Relaxed structures: HfTiN2

Superlattices of HfTiN2 and ZrTiN2 were built with (100) interfaces. Each has n planes of Hf and then n of Zr, and n was varied. Indices refer to the conventional cell of the ordered crystal (C2/m). On the cubic axes of the simpler crystal in which Ti and Hf aren't told apart, (100) is of the type {111}. Each stands free: its atoms and lattice relaxed, so the two kinds of layer share one in-plane lattice. The two pure crystals are given unstrained, in the same structure.

HfZrTi2N4 (Cm), 1 + 1 superlattice, relaxed in r2SCAN (VASP):
{"group": "Cm", "cell": {"a": 10.341, "b": 3.119, "c": 5.425, "beta": 99.91}, "sites": [["Hf", "2a", 0.3765, 0.5, 0.6321], ["N", "2a", 0.2491, 0, 0.7574], ["N", "2a", 0.2559, 0.5, 0.2435], ["N", "2a", 0.4967, 0, 0.5033], ["N", "2a", 0.4987, 0.5, 0.9952], ["Ti", "2a", 0.1315, 0.5, 0.8839], ["Ti", "2a", 0.3687, 0, 0.1179], ["Zr", "2a", 0.123, 0, 0.3666]]}

HfZrTi2N4 (Cm), 1 + 1 superlattice, relaxed in LDA (GPAW):
{"group": "Cm", "cell": {"a": 10.189, "b": 3.076, "c": 5.338, "beta": 99.9}, "sites": [["Hf", "2a", 0.3756, 0.5, 0.631], ["N", "2a", 0.2476, 0, 0.7607], ["N", "2a", 0.2551, 0.5, 0.2398], ["N", "2a", 0.4982, 0, 0.5019], ["N", "2a", 0.4994, 0.5, 0.9974], ["Ti", "2a", 0.1291, 0.5, 0.882], ["Ti", "2a", 0.3713, 0, 0.1192], ["Zr", "2a", 0.1238, 0, 0.3681]]}

HfZrTi2N4 (P2/m), 2 + 2 superlattice, relaxed in r2SCAN (VASP):
{"group": "P2/m", "cell": {"a": 5.424, "b": 3.117, "c": 10.347, "beta": 99.92}, "sites": [["Hf", "2m", 0.3668, 0, 0.1226], ["N", "1a", 0, 0, 0], ["N", "1e", 0.5, 0.5, 0], ["N", "1f", 0, 0.5, 0.5], ["N", "1g", 0.5, 0, 0.5], ["N", "2m", 0.2448, 0, 0.7568], ["N", "2n", 0.2422, 0.5, 0.2495], ["Ti", "2m", 0.1164, 0, 0.3678], ["Ti", "2n", 0.1177, 0.5, 0.8685], ["Zr", "2n", 0.3678, 0.5, 0.624]]}

HfZrTi2N4 (P2/m), 2 + 2 superlattice, relaxed in LDA (GPAW):
{"group": "P2/m", "cell": {"a": 5.338, "b": 3.073, "c": 10.196, "beta": 99.88}, "sites": [["Hf", "2m", 0.3682, 0, 0.1238], ["N", "1a", 0, 0, 0], ["N", "1e", 0.5, 0.5, 0], ["N", "1f", 0, 0.5, 0.5], ["N", "1g", 0.5, 0, 0.5], ["N", "2m", 0.2405, 0, 0.7557], ["N", "2n", 0.2392, 0.5, 0.2517], ["Ti", "2m", 0.1184, 0, 0.3708], ["Ti", "2n", 0.1188, 0.5, 0.871], ["Zr", "2n", 0.3686, 0.5, 0.6244]]}

ZrTiN2 (C2/m), relaxed in r2SCAN (VASP):
{"group": "C2/m", "cell": {"a": 10.385, "b": 3.133, "c": 5.444, "beta": 99.98}, "sites": [["N", "2a", 0, 0, 0], ["N", "2d", 0, 0.5, 0.5], ["N", "4i", 0.2458, 0, 0.7624], ["Ti", "4i", 0.1309, 0.5, 0.8821], ["Zr", "4i", 0.1237, 0, 0.368]]}

ZrTiN2 (C2/m), relaxed in LDA (GPAW):
{"group": "C2/m", "cell": {"a": 10.213, "b": 3.083, "c": 5.348, "beta": 99.95}, "sites": [["N", "2a", 0, 0, 0], ["N", "2d", 0, 0.5, 0.5], ["N", "4i", 0.2458, 0, 0.7636], ["Ti", "4i", 0.1285, 0.5, 0.8808], ["Zr", "4i", 0.1243, 0, 0.3689]]}
